Relaxed structures: Mn3OF5

Biaxial strain was applied to Mn3OF5 in the (001) plane. Positive strain is tensile. Indices refer to the conventional cell of the ordered crystal (P-1). The atoms and the rest of the lattice relaxed, so that the only stress is the imposed one.

Mn3OF5 (P-1), spin-polarized, not the ground state, relaxed in PBEsol:
{"group": "P-1", "cell": {"a": 5.72, "b": 5.746, "c": 7.566, "alpha": 72.43, "beta": 72.43, "gamma": 70.47}, "sites": [["F", "2i", 0.0614, 0.6089, 0.1654], ["F", "2i", 0.1099, 0.0861, 0.1996], ["F", "2i", 0.2492, 0.2195, 0.4609], ["F", "2i", 0.2962, 0.6771, 0.5089], ["F", "2i", 0.4309, 0.436, 0.8653], ["Mn", "1a", 0, 0, 0], ["Mn", "1b", 0, 0, 0.5], ["Mn", "2i", 0.327, 0.3161, 0.6764], ["Mn", "2i", 0.3725, 0.2992, 0.1613], ["O", "2i", 0.3303, 0.985, 0.8416]]}

Mn3OF5 (P-1), +1.5% biaxial strain in the (001) plane, spin-polarized, not the ground state, relaxed in PBEsol:
{"group": "P-1", "cell": {"a": 5.806, "b": 5.832, "c": 7.518, "alpha": 71.61, "beta": 71.54, "gamma": 70.47}, "sites": [["F", "2i", 0.0622, 0.6099, 0.1648], ["F", "2i", 0.1085, 0.089, 0.1981], ["F", "2i", 0.2445, 0.2214, 0.4616], ["F", "2i", 0.2975, 0.6786, 0.5088], ["F", "2i", 0.4331, 0.4344, 0.8649], ["Mn", "1a", 0, 0, 0], ["Mn", "1b", 0, 0, 0.5], ["Mn", "2i", 0.3242, 0.3184, 0.6766], ["Mn", "2i", 0.375, 0.2978, 0.1616], ["O", "2i", 0.3296, 0.9858, 0.8404]]}

Mn3OF5 (P-1), +3% biaxial strain in the (001) plane, spin-polarized, not the ground state, relaxed in PBEsol:
{"group": "P-1", "cell": {"a": 5.892, "b": 5.919, "c": 7.48, "alpha": 70.74, "beta": 70.63, "gamma": 70.46}, "sites": [["F", "2i", 0.0618, 0.6124, 0.1646], ["F", "2i", 0.1075, 0.0916, 0.197], ["F", "2i", 0.2418, 0.2215, 0.4619], ["F", "2i", 0.2986, 0.6791, 0.5088], ["F", "2i", 0.4349, 0.4333, 0.8645], ["Mn", "1a", 0, 0, 0], ["Mn", "1b", 0, 0, 0.5], ["Mn", "2i", 0.3222, 0.32, 0.6768], ["Mn", "2i", 0.3777, 0.2959, 0.1617], ["O", "2i", 0.3287, 0.9866, 0.8395]]}

Mn3OF5 (P-1), +4.5% biaxial strain in the (001) plane, spin-polarized, not the ground state, relaxed in PBEsol:
{"group": "P-1", "cell": {"a": 5.979, "b": 6.006, "c": 7.462, "alpha": 69.66, "beta": 69.72, "gamma": 70.45}, "sites": [["F", "2i", 0.06, 0.6233, 0.1613], ["F", "2i", 0.1094, 0.0971, 0.1975], ["F", "2i", 0.2392, 0.2235, 0.4622], ["F", "2i", 0.3, 0.6788, 0.5088], ["F", "2i", 0.436, 0.4334, 0.864], ["Mn", "1a", 0, 0, 0], ["Mn", "1b", 0, 0, 0.5], ["Mn", "2i", 0.3213, 0.3211, 0.6768], ["Mn", "2i", 0.3817, 0.2932, 0.1619], ["O", "2i", 0.3275, 0.9874, 0.8391]]}

Mn3OF5 (P-1), +4.5% biaxial strain in the (001) plane, other dimensions held, spin-polarized, not the ground state, relaxed in PBEsol:
{"group": "P-1", "cell": {"a": 5.978, "b": 6.005, "c": 7.614, "alpha": 71.74, "beta": 71.73, "gamma": 70.47}, "sites": [["F", "2i", 0.0599, 0.6032, 0.1699], ["F", "2i", 0.1041, 0.0799, 0.1989], ["F", "2i", 0.2499, 0.2126, 0.4566], ["F", "2i", 0.2952, 0.6737, 0.5129], ["F", "2i", 0.4333, 0.4295, 0.8714], ["Mn", "1a", 0, 0, 0], ["Mn", "1b", 0, 0, 0.5], ["Mn", "2i", 0.3149, 0.3219, 0.6797], ["Mn", "2i", 0.3836, 0.2918, 0.1624], ["O", "2i", 0.3223, 0.9921, 0.8412]]}
